Relaxed structures: AgBC4N4

In AgBC4N4, every C atom was replaced by Si or Ge. Each began in the structure of AgBC4N4, and the atoms and the lattice relaxed within its symmetry.

AgBC4N4 (P-43m), relaxed in PBEsol (VASP):
{"group": "P-43m", "cell": {"a": 5.685}, "sites": [["Ag", "1a", 0, 0, 0], ["B", "1b", 0.5, 0.5, 0.5], ["C", "4e", 0.3395, 0.3395, 0.3395], ["N", "4e", 0.2215, 0.2215, 0.2215]]}

AgBC4N4 (P-43m), relaxed in PBEsol+D3(BJ) (GPAW):
{"group": "P-43m", "cell": {"a": 5.65}, "sites": [["Ag", "1a", 0, 0, 0], ["B", "1b", 0.5, 0.5, 0.5], ["C", "4e", 0.3391, 0.3391, 0.3391], ["N", "4e", 0.2208, 0.2208, 0.2208]]}

AgBC4N4 (P-43m), relaxed in BLYP (SIESTA):
{"group": "P-43m", "cell": {"a": 5.86}, "sites": [["Ag", "1a", 0, 0, 0], ["B", "1b", 0.5, 0.5, 0.5], ["C", "4e", 0.3408, 0.3408, 0.3408], ["N", "4e", 0.2238, 0.2238, 0.2238]]}

AgBSi4N4 (P-43m), unstable to distortion according to a learned potential, relaxed in r2SCAN (VASP):
{"group": "P-43m", "cell": {"a": 6.563}, "sites": [["Ag", "1a", 0, 0, 0], ["B", "1b", 0.5, 0.5, 0.5], ["N", "4e", 0.188, 0.188, 0.188], ["Si", "4e", 0.3254, 0.3254, 0.3254]]}

AgBSi4N4 (P-43m), unstable to distortion according to a learned potential, relaxed in HSE06 (VASP):
{"group": "P-43m", "cell": {"a": 6.615}, "sites": [["Ag", "1a", 0, 0, 0], ["B", "1b", 0.5, 0.5, 0.5], ["N", "4e", 0.1914, 0.1914, 0.1914], ["Si", "4e", 0.3267, 0.3267, 0.3267]]}

AgBSi4N4 (P-43m), unstable to distortion according to a learned potential, relaxed in BLYP (SIESTA):
{"group": "P-43m", "cell": {"a": 6.745}, "sites": [["Ag", "1a", 0, 0, 0], ["B", "1b", 0.5, 0.5, 0.5], ["N", "4e", 0.1889, 0.1889, 0.1889], ["Si", "4e", 0.325, 0.325, 0.325]]}

AgBGe4N4 (P-43m), unstable to distortion according to a learned potential, relaxed in PBEsol+D3(BJ) (GPAW):
{"group": "P-43m", "cell": {"a": 6.687}, "sites": [["Ag", "1a", 0, 0, 0], ["B", "1b", 0.5, 0.5, 0.5], ["Ge", "4e", 0.3229, 0.3229, 0.3229], ["N", "4e", 0.1795, 0.1795, 0.1795]]}

AgBGe4N4 (P-43m), unstable to distortion according to a learned potential, relaxed in r2SCAN (VASP):
{"group": "P-43m", "cell": {"a": 6.724}, "sites": [["Ag", "1a", 0, 0, 0], ["B", "1b", 0.5, 0.5, 0.5], ["Ge", "4e", 0.3244, 0.3244, 0.3244], ["N", "4e", 0.1842, 0.1842, 0.1842]]}

AgBGe4N4 (P-43m), unstable to distortion according to a learned potential, relaxed in HSE06 (VASP):
{"group": "P-43m", "cell": {"a": 6.768}, "sites": [["Ag", "1a", 0, 0, 0], ["B", "1b", 0.5, 0.5, 0.5], ["Ge", "4e", 0.3258, 0.3258, 0.3258], ["N", "4e", 0.1878, 0.1878, 0.1878]]}

AgBGe4N4 (P-43m), unstable to distortion according to a learned potential, relaxed in BLYP (SIESTA):
{"group": "P-43m", "cell": {"a": 6.92}, "sites": [["Ag", "1a", 0, 0, 0], ["B", "1b", 0.5, 0.5, 0.5], ["Ge", "4e", 0.3246, 0.3246, 0.3246], ["N", "4e", 0.1851, 0.1851, 0.1851]]}
